Computed properties of GdY3Ni4Sb4 (P-43m)

This crystal was modelled from LuNiSb (F-43m) by replacing Lu by Er, then replacing 75% of the Er by Y in an ordered pattern, then replacing Er by Gd.

Method
The geometry is from PBEsol (VASP, 500 eV cutoff) under symmetry constraints. Values from the machine-learned potential MACE-MPA-0 follow a separate relaxation.

Computing times, on virtual CPUs of a shared server
Method | k-points | One run
PBEsol (VASP) | 5×5×5 | 5.2 min on 8 CPUs
SCAN (VASP) | 5×5×5 | 15 min on 4 CPUs
MACE-MPA-0 | n/a | under 1 s on 1 CPU
One run is the wall time to compute the 12-atom cell from scratch, at fixed geometry with those k-points, plus any analysis of its bands, orbitals and charges, which differs between methods.

PBEsol: Without U the 4f levels lie too near the Fermi level. The spins were started parallel, and another order may lie lower.

Structure
The crystal is cubic (P-43m). Its primitive cell in fractional coordinates:
a, b, c = 6.281, 6.281, 6.281 Å; α, β, γ = 90°, 90°, 90°
Ni 0.75 0.75 0.75
Ni 0.75 0.25 0.25
Ni 0.25 0.75 0.25
Ni 0.25 0.25 0.75
Sb 0 0 0
Sb 0 0.5 0.5
Sb 0.5 0 0.5
Sb 0.5 0.5 0
Y 0.5 0.5 0.5
Y 0.5 0 0
Y 0 0.5 0
Gd 0 0 0.5

Properties
Band gap (eV): PBEsol gives 0.28
Formation energy (eV/atom): PBEsol gives −0.947, MACE-MPA-0 gives −0.902
Spin moment per atom (μB): PBEsol gives 0.58
Volume per atom (Å³): PBEsol gives 20.65, MACE-MPA-0 gives 21.71
Bulk modulus (GPa): MACE-MPA-0 gives 97

The PBEsol gap is so narrow that the bands may be crossed or inverted.

Stability
At 0 K, MACE-MPA-0 finds no imaginary vibration at the zone centre.